Relaxed structures: Mg2Cd2Se3Te

In Mg2Cd2Se3Te, every Cd atom was replaced by Zn, Hg or Pb. Each began in the structure of Mg2Cd2Se3Te, and the atoms and the lattice relaxed within its symmetry.

Mg2Zn2Se3Te (P3m1), held on the lattice of Mg2Cd2Se3Te, relaxed in PBE:
{"group": "P3m1", "cell": {"a": 4.405, "c": 14.309}, "sites": [["Mg", "1a", 0, 0, 0.2419], ["Mg", "1c", "2/3", "1/3", 0.491], ["Se", "1a", 0, 0, 0.0542], ["Se", "1c", "2/3", "1/3", 0.304], ["Se", "1c", "2/3", "1/3", 0.8201], ["Te", "1a", 0, 0, 0.5732], ["Zn", "1a", 0, 0, 0.7656], ["Zn", "1c", "2/3", "1/3", 0.9983]]}
